Computed properties of Pt2NiPdGe2Si2 (Pm)

This crystal was derived from PtNiGeSi (Pm; itself made from PtSi by substitution) by making a 1 + 1 superlattice of Ni and Pd (100) planes (on the ordered crystal's own axes).

How was it computed?
VASP relaxed the cell in PBEsol, with PBE PAW potentials (Si, Ni, Ge_d, Pd, Pt), a 500 eV cutoff, Gaussian smearing of 0.1 eV. A copy was also relaxed with the machine-learned potential MACE-MPA-0.

Computing times, on virtual CPUs of a shared server
Method | k-points | One run
PBEsol (VASP) | 11×7×6 | not given
r2SCAN (GPAW) | 11×7×6 | 6.2 min on 8 CPUs
MACE-MPA-0 | n/a | under 1 s on 1 CPU
One run is the wall time to compute the 8-atom cell from scratch, at fixed geometry with those k-points, plus any analysis of its bands, orbitals and charges, which differs between methods.

The density of states is a broadened average over interpolated bands, and can be 20% or more from the value at the Fermi level itself. The properties listed below are for a state with no moment on Ni.

Where are the atoms?
data_Pt2NiPdGe2Si2
_symmetry_space_group_name_H-M 'Pm'
_symmetry_Int_Tables_number 6
_cell_length_a 5.492
_cell_length_b 3.552
_cell_length_c 6.051
_cell_angle_alpha 90
_cell_angle_beta 90.07
_cell_angle_gamma 90
loop_
_atom_site_label
_atom_site_fract_x
_atom_site_fract_y
_atom_site_fract_z
Si1 0.8297 0 0.5914
Si2 0.1782 0.5 0.4313
Pd1 0.5118 0.5 0.6885
Ni1 0.9998 0.5 0.7896
Ge1 0.2936 0 0.8995
Ge2 0.686 0.5 0.0744
Pt1 0.4994 0 0.3229
Pt2 0.0016 0 0.2023

What does the calculation predict?
Formation energy (eV/atom): PBEsol gives −0.562, MACE-MPA-0 gives −0.508
Volume per atom (Å³): PBEsol gives 14.75, MACE-MPA-0 gives 15.17
Bulk modulus (GPa): MACE-MPA-0 gives 152
Density of states within 0.4 eV of E_F (states/eV per atom): PBEsol gives 0.29

It has no band gap in PBEsol.

What is known of its stability?
At 0 K, MACE-MPA-0 finds no imaginary vibration in a supercell of 64 atoms.